Relaxed structures: BiTiO3

Hydrostatic pressure was applied to BiTiO3. The atoms and the lattice relaxed at each pressure.

BiTiO3 (Pm-3m), at 2 GPa, relaxed in PBEsol (Quantum ESPRESSO):
{"group": "Pm-3m", "cell": {"a": 3.905}, "sites": [["Bi", "1a", 0, 0, 0], ["O", "3c", 0, 0.5, 0.5], ["Ti", "1b", 0.5, 0.5, 0.5]]}

BiTiO3 (Pm-3m), at 4 GPa, relaxed in PBEsol (Quantum ESPRESSO):
{"group": "Pm-3m", "cell": {"a": 3.893}, "sites": [["Bi", "1a", 0, 0, 0], ["O", "3c", 0, 0.5, 0.5], ["Ti", "1b", 0.5, 0.5, 0.5]]}

BiTiO3 (Pm-3m), at 6 GPa, relaxed in PBEsol (Quantum ESPRESSO):
{"group": "Pm-3m", "cell": {"a": 3.881}, "sites": [["Bi", "1a", 0, 0, 0], ["O", "3c", 0, 0.5, 0.5], ["Ti", "1b", 0.5, 0.5, 0.5]]}
